GaBr2I (P63/mmc)

GaBr2I was built from TlBr2I (P63/mmc) by replacing Tl by Ga.

How was it computed?
We optimised the atoms and lattice with plane-wave HSE06 in VASP, keeping the symmetry. For comparison we relaxed it with r2SCAN (VASP) and the machine-learned potential SevenNet-l3i5.

Computing times, on virtual CPUs of a shared Intel Xeon server
Method | k-points | One run
HSE06 (VASP) | 3×3×1 | not given
r2SCAN (VASP) | 6×6×2 | not given
rSCAN (GPAW) | 6×6×2 | 3.7 min on 2 CPUs
MVS (VASP) | 6×6×2 | not given
M05 (VASP) | 4×4×1 | not given
SevenNet-l3i5 | n/a | under 1 s on 1 CPU
One run is the wall time to compute the 8-atom cell from scratch, at fixed geometry with those k-points, plus any analysis of its bands, orbitals and charges, which differs between methods. Semilocal runs correct the energies, forces and stresses of HSE06 (VASP) for a coarse k-mesh, and a single run's time leaves them out.

Spin-orbit coupling is left out of the properties listed below, though the crystal holds I. The formation energy's elemental references include the Br2 molecule and the I2 molecule. The HSE06 k-mesh is coarse, which can put its gap about 0.1 eV off.

Where are the atoms?
The crystal is hexagonal (P63/mmc). Its primitive cell in fractional coordinates:
a, b, c = 4.903, 4.903, 16.726 Å; α, β, γ = 90°, 90°, 120°
Br 0.3333 0.6667 0.0887
Br 0.6667 0.3333 0.9113
Br 0.6667 0.3333 0.5887
Br 0.3333 0.6667 0.4113
I 0.3333 0.6667 0.25
I 0.6667 0.3333 0.75
Ga 0 0 0
Ga 0 0 0.5

What does the calculation predict?
Property | HSE06 | r2SCAN | SevenNet-l3i5
Band gap (eV) | 2.23 | 1.19 | n/a
Formation energy (eV/atom) | −0.375 | −0.402 | −0.404
Volume per atom (Å³) | 43.53 | 40.56 | 40.29
Harmonic-mean electron mass (m_e) | n/a | 0.555 | n/a
Harmonic-mean hole mass (m_e) | n/a | 1.08 | n/a
Highest TO phonon at Γ (cm⁻¹) | n/a | n/a | 164

In HSE06 the gap is indirect; the valence edge is mainly Br p and Ga s. M05 typically makes a semiconductor's gap 0.8 eV too wide. The hybrid M05 in the program VASP disagrees on the band gap, giving 3.57 eV. MVS in the program VASP disagrees on the harmonic-mean electron mass, giving 0.775 m_e. Local-orbital optB88-vdW in the program SIESTA has no result, as it relaxes the parent to another structure.

What is known of its stability?
At 0 K, HSE06 finds almost no stiffness against one strain.